Crystal record: K2MnCrF7 (Imma)

The starting structure is that of Na2NiCrF7 (Imma), with Ni replaced by Mn, and Na replaced by K.

Method
VASP relaxed the atoms and the lattice in PBE+U, with PBE PAW potentials (F, K_sv, Cr_pv, Mn_pv), a 520 eV cutoff, Gaussian smearing of 0.05 eV, U = 3.7 eV on Cr d, U = 3.9 eV on Mn d and 4×4×4 k-points along the computed cell's own vectors. r2SCAN was run once at that geometry, with no U, from the same starting spins. Its potential for Cr has the 3p shell in the core. The spins are collinear and spin–orbit coupling is left out, so no moment has an orbital part. An atom's moment is the part within a sphere round it, so the atoms' moments needn't add up to the cell's. In a test, such moments on V to Ni lay typically 0.2 to 0.4 μB from measured ordered moments. In a test, a search of spin orders like the one below ended with antiparallel spins for three in four known antiferromagnets, and with parallel ones for seven in eight ferromagnets.

Computing times, on virtual CPUs of a shared Intel Xeon server
Method | k-points | Work | Runs | Total CPU time
PBE+U (VASP) | 4×4×4 | 1 cell of 22 atoms, relaxed | 4 | 2.9 h
r2SCAN (VASP) | 4×4×4 | 1 cell of 22 atoms, fixed geometry | 1 | 1.8 h
A total includes any relaxation, mostly from another method's geometry, and further runs for band edges, spin states, other properties or references, whose cells and meshes can differ.

The PBE+U formation energy is against the pure elements, each relaxed by the same method but with no U on Cr or Mn. It includes the fitted corrections of Wang et al. (2021) that the Materials Project uses: −0.462 eV for each F, −1.999 eV for each Cr and −1.668 eV for each Mn. In a test on known compounds, such values lay typically 0.05 eV per atom from measured enthalpies, and over 0.18 in one case of ten. It doesn't show whether the crystal is stable against other compounds.

Results
Property | Method and value
Net spin moment of the 22-atom cell | PBE+U gives 16.00 μB, r2SCAN gives 16.00 μB
Formation energy | PBE+U gives −3.106 eV/atom
Volume | PBE+U gives 15.70 Å³ per atom

In PBE+U the state given has parallel spins, and a gap at the computed k-points. Its spins started with sizes of 4 μB on Cr and 5 μB on Mn. The crystal was first relaxed from a start with parallel spins, and two other patterns of signs were then tried at that geometry. The first state is the one given. The nearest other had antiparallel spins that don't cancel, with a net moment of 10.00 μB for this cell, and lay 6 meV per atom of Cr or Mn above it. So small a difference leaves the true order open. The relaxation kept the symmetry of the atoms and their starting spins. Any distortions of under 0.02 Å were then averaged out.

Structure
The crystal is orthorhombic (Imma). Its 22-atom cell in POSCAR format:
K2MnCrF7
1.0
-3.8765 5.4586 4.0819
3.8765 -5.4586 4.0819
3.8765 5.4586 -4.0819
F K Cr Mn
14 4 2 2
Direct
0.7949 0.7087 0.0861
0.6096 0.8596 0.75
0.4594 0.7551 0.071
0.5406 0.2449 0.929
0.1841 0.3883 0.429
0.8159 0.6117 0.571
0.1226 0.7087 0.4139
0.2051 0.2913 0.9139
0.3904 0.1404 0.25
0.1841 0.7551 0.7957
0.8159 0.2449 0.2043
0.4594 0.3883 0.7043
0.8774 0.2913 0.5861
0.5406 0.6117 0.2957
0.5 0 0.5
0 0 0
0 0 0.5
0 0.5 0
0 0.5 0.5
0.5 0.5 0
0.5 0.5 0.5
0.5 0 0

Spin moments in μB, in the same order of atoms:
PBE+U: 0.00 0.04 0.02 0.02 0.02 0.02 0.00 0.00 0.04 0.02 0.02 0.02 0.00 0.02 0.00 0.00 0.00 0.00 2.95 2.95 4.68 4.68
r2SCAN: 0.01 0.05 0.03 0.03 0.03 0.03 0.01 0.01 0.05 0.03 0.03 0.03 0.01 0.03 0.00 0.00 0.00 0.00 2.93 2.93 4.61 4.61